Relaxed structures: CoPtNi3Al3

Biaxial strain was applied to CoPtNi3Al3 in the (010) plane. Positive strain is tensile. Indices refer to the conventional cell of the ordered crystal (Amm2). The atoms and the rest of the lattice relaxed, so that the only stress is the imposed one.

CoPtNi3Al3 (Amm2), relaxed in PBEsol:
{"group": "Amm2", "cell": {"a": 2.748, "b": 8.24, "c": 8.425}, "sites": [["Al", "2b", 0.5, 0, 0.2313], ["Al", "4e", 0.5, 0.2454, 0.5184], ["Co", "2a", 0, 0, 0.9895], ["Ni", "2a", 0, 0, 0.4665], ["Ni", "4d", 0, 0.2406, 0.2734], ["Pt", "2b", 0.5, 0, 0.7292]]}

CoPtNi3Al3 (Amm2), relaxed in HSE06:
{"group": "Amm2", "cell": {"a": 2.849, "b": 8.148, "c": 8.205}, "sites": [["Al", "2b", 0.5, 0, 0.2425], ["Al", "4e", 0.5, 0.2478, 0.5086], ["Co", "2a", 0, 0, 0.0055], ["Ni", "2a", 0, 0, 0.477], ["Ni", "4d", 0, 0.2358, 0.2594], ["Pt", "2b", 0.5, 0, 0.739]]}

CoPtNi3Al3 (Amm2), +0.5% biaxial strain in the (010) plane, relaxed in r2SCAN:
{"group": "Amm2", "cell": {"a": 2.798, "b": 8.2, "c": 8.399}, "sites": [["Al", "2b", 0.5, 0, 0.235], ["Al", "4e", 0.5, 0.246, 0.5152], ["Co", "2a", 0, 0, 0.9945], ["Ni", "2a", 0, 0, 0.4697], ["Ni", "4d", 0, 0.2393, 0.2693], ["Pt", "2b", 0.5, 0, 0.7318]]}

CoPtNi3Al3 (Amm2), +0.5% biaxial strain in the (010) plane, relaxed in PBEsol:
{"group": "Amm2", "cell": {"a": 2.762, "b": 8.212, "c": 8.467}, "sites": [["Al", "2b", 0.5, 0, 0.2311], ["Al", "4e", 0.5, 0.2453, 0.5186], ["Co", "2a", 0, 0, 0.9888], ["Ni", "2a", 0, 0, 0.4661], ["Ni", "4d", 0, 0.2408, 0.2741], ["Pt", "2b", 0.5, 0, 0.7286]]}

CoPtNi3Al3 (Amm2), +0.5% biaxial strain in the (010) plane, relaxed in HSE06:
{"group": "Amm2", "cell": {"a": 2.861, "b": 8.12, "c": 8.251}, "sites": [["Al", "2b", 0.5, 0, 0.2422], ["Al", "4e", 0.5, 0.2476, 0.5089], ["Co", "2a", 0, 0, 0.005], ["Ni", "2a", 0, 0, 0.4767], ["Ni", "4d", 0, 0.2358, 0.26], ["Pt", "2b", 0.5, 0, 0.7382]]}

CoPtNi3Al3 (Amm2), +1% biaxial strain in the (010) plane, relaxed in r2SCAN:
{"group": "Amm2", "cell": {"a": 2.812, "b": 8.172, "c": 8.441}, "sites": [["Al", "2b", 0.5, 0, 0.2348], ["Al", "4e", 0.5, 0.2459, 0.5155], ["Co", "2a", 0, 0, 0.9939], ["Ni", "2a", 0, 0, 0.4694], ["Ni", "4d", 0, 0.2394, 0.2699], ["Pt", "2b", 0.5, 0, 0.7311]]}

CoPtNi3Al3 (Amm2), +1% biaxial strain in the (010) plane, relaxed in PBEsol:
{"group": "Amm2", "cell": {"a": 2.775, "b": 8.183, "c": 8.51}, "sites": [["Al", "2b", 0.5, 0, 0.2309], ["Al", "4e", 0.5, 0.2452, 0.5188], ["Co", "2a", 0, 0, 0.9881], ["Ni", "2a", 0, 0, 0.4658], ["Ni", "4d", 0, 0.2409, 0.2748], ["Pt", "2b", 0.5, 0, 0.728]]}

CoPtNi3Al3 (Amm2), +1% biaxial strain in the (010) plane, relaxed in HSE06:
{"group": "Amm2", "cell": {"a": 2.876, "b": 8.088, "c": 8.292}, "sites": [["Al", "2b", 0.5, 0, 0.242], ["Al", "4e", 0.5, 0.2474, 0.5093], ["Co", "2a", 0, 0, 0.0045], ["Ni", "2a", 0, 0, 0.4763], ["Ni", "4d", 0, 0.2359, 0.2607], ["Pt", "2b", 0.5, 0, 0.7373]]}

CoPtNi3Al3 (Amm2), +1.5% biaxial strain in the (010) plane, relaxed in r2SCAN:
{"group": "Amm2", "cell": {"a": 2.826, "b": 8.144, "c": 8.483}, "sites": [["Al", "2b", 0.5, 0, 0.2346], ["Al", "4e", 0.5, 0.2458, 0.5158], ["Co", "2a", 0, 0, 0.9933], ["Ni", "2a", 0, 0, 0.469], ["Ni", "4d", 0, 0.2396, 0.2706], ["Pt", "2b", 0.5, 0, 0.7304]]}

CoPtNi3Al3 (Amm2), +1.5% biaxial strain in the (010) plane, relaxed in PBEsol:
{"group": "Amm2", "cell": {"a": 2.789, "b": 8.155, "c": 8.552}, "sites": [["Al", "2b", 0.5, 0, 0.2308], ["Al", "4e", 0.5, 0.2451, 0.519], ["Co", "2a", 0, 0, 0.9875], ["Ni", "2a", 0, 0, 0.4656], ["Ni", "4d", 0, 0.241, 0.2754], ["Pt", "2b", 0.5, 0, 0.7274]]}

CoPtNi3Al3 (Amm2), +1.5% biaxial strain in the (010) plane, relaxed in HSE06:
{"group": "Amm2", "cell": {"a": 2.89, "b": 8.056, "c": 8.333}, "sites": [["Al", "2b", 0.5, 0, 0.2418], ["Al", "4e", 0.5, 0.2472, 0.5096], ["Co", "2a", 0, 0, 0.0039], ["Ni", "2a", 0, 0, 0.4759], ["Ni", "4d", 0, 0.2359, 0.2613], ["Pt", "2b", 0.5, 0, 0.7364]]}

CoPtNi3Al3 (Amm2), +1.5% biaxial strain in the (010) plane, other dimensions held, relaxed in r2SCAN:
{"group": "Amm2", "cell": {"a": 2.826, "b": 8.229, "c": 8.483}, "sites": [["Al", "2b", 0.5, 0, 0.2345], ["Al", "4e", 0.5, 0.2457, 0.5158], ["Co", "2a", 0, 0, 0.9934], ["Ni", "2a", 0, 0, 0.469], ["Ni", "4d", 0, 0.2397, 0.2704], ["Pt", "2b", 0.5, 0, 0.7307]]}

CoPtNi3Al3 (Amm2), +1.5% biaxial strain in the (010) plane, other dimensions held, relaxed in PBEsol:
{"group": "Amm2", "cell": {"a": 2.789, "b": 8.24, "c": 8.552}, "sites": [["Al", "2b", 0.5, 0, 0.2307], ["Al", "4e", 0.5, 0.2449, 0.5191], ["Co", "2a", 0, 0, 0.9876], ["Ni", "2a", 0, 0, 0.4655], ["Ni", "4d", 0, 0.2412, 0.2752], ["Pt", "2b", 0.5, 0, 0.7277]]}

CoPtNi3Al3 (Amm2), +1.5% biaxial strain in the (010) plane, other dimensions held, relaxed in HSE06:
{"group": "Amm2", "cell": {"a": 2.89, "b": 8.15, "c": 8.333}, "sites": [["Al", "2b", 0.5, 0, 0.2419], ["Al", "4e", 0.5, 0.2472, 0.5095], ["Co", "2a", 0, 0, 0.0044], ["Ni", "2a", 0, 0, 0.476], ["Ni", "4d", 0, 0.2359, 0.2608], ["Pt", "2b", 0.5, 0, 0.737]]}
